Orthorhombic TbCoGe from first principles

The starting structure is Materials Project mp-21144.

Method
VASP relaxed the atoms and the lattice in PBE, with PBE PAW potentials (Co, Ge_d, Tb_3), a 520 eV cutoff, Gaussian smearing of 0.1 eV and 4×6×4 k-points along the computed cell's own vectors. The spins are collinear and spin–orbit coupling is left out, so no moment has an orbital part. An atom's moment is the part within a sphere round it, so the atoms' moments needn't add up to the cell's.

Computing times, on virtual CPUs of a shared server
Method | k-points | Work | Runs | Total CPU time
PBE (VASP) | 4×6×4 | 1 cell of 12 atoms, relaxed | 5 | 6.7 h
A total includes any relaxation, mostly from another method's geometry, and further runs for band edges, spin states, other properties or references, whose cells and meshes can differ.

The 4f electrons of Tb are frozen in the core, as in Tb³⁺, so no computed moment includes theirs. By Hund's rules the free ion has 9 μB, from spin and orbit together, and a crystal's field can lower that. The PBE formation energy is against the pure elements, each relaxed by the same method, and has no fitted corrections. In a test on known compounds, such values lay typically 0.05 eV per atom from measured enthalpies, and over 0.18 in one case of ten. It doesn't show whether the crystal is stable against other compounds.

Structure
The crystal is orthorhombic (Pnma). Its 12-atom cell in JSON:
{"lattice_angstrom": [[6.9754, 0.0, 0.0], [0.0, 4.2712, 0.0], [0.0, 0.0, 7.0989]], "species": ["Co", "Co", "Co", "Co", "Ge", "Ge", "Ge", "Ge", "Tb", "Tb", "Tb", "Tb"], "fractional": [[0.8499, 0.75, 0.9339], [0.6501, 0.25, 0.4339], [0.3499, 0.75, 0.5661], [0.1501, 0.25, 0.0661], [0.3002, 0.25, 0.3961], [0.1998, 0.75, 0.8961], [0.8002, 0.25, 0.1039], [0.6998, 0.75, 0.6039], [0.9841, 0.25, 0.6942], [0.0159, 0.75, 0.3058], [0.4841, 0.25, 0.8058], [0.5159, 0.75, 0.1942]]}

Spin moments in μB, without the 4f electrons of Tb, in the same order of atoms:
PBE: 0.00 0.00 0.00 0.00 0.00 0.00 0.00 0.00 0.00 0.00 0.00 0.00

Results
Net spin moment of the 12-atom cell, without the 4f electrons of Tb: PBE gives 0.00 μB
Formation energy: PBE gives −0.648 eV/atom
Volume: PBE gives 17.63 Å³ per atom

In PBE the state given has no atom with a moment of 0.1 μB or more, and no gap or one of under 0.1 eV. Its spins started with sizes of 2.5 μB on Co. The crystal was first relaxed from a start with parallel spins, and two other patterns of signs were then tried at that geometry. Both ended with much the same moments as the first. An order that wasn't tried may lie lower. The relaxation kept the symmetry of the atoms and their starting spins. Any distortions of under 0.02 Å were then averaged out.

Experiment
The measured ordered moment of Tb is 8.9 μB at 2 K (Leciejewicz et al., 1996; it includes the orbital moment).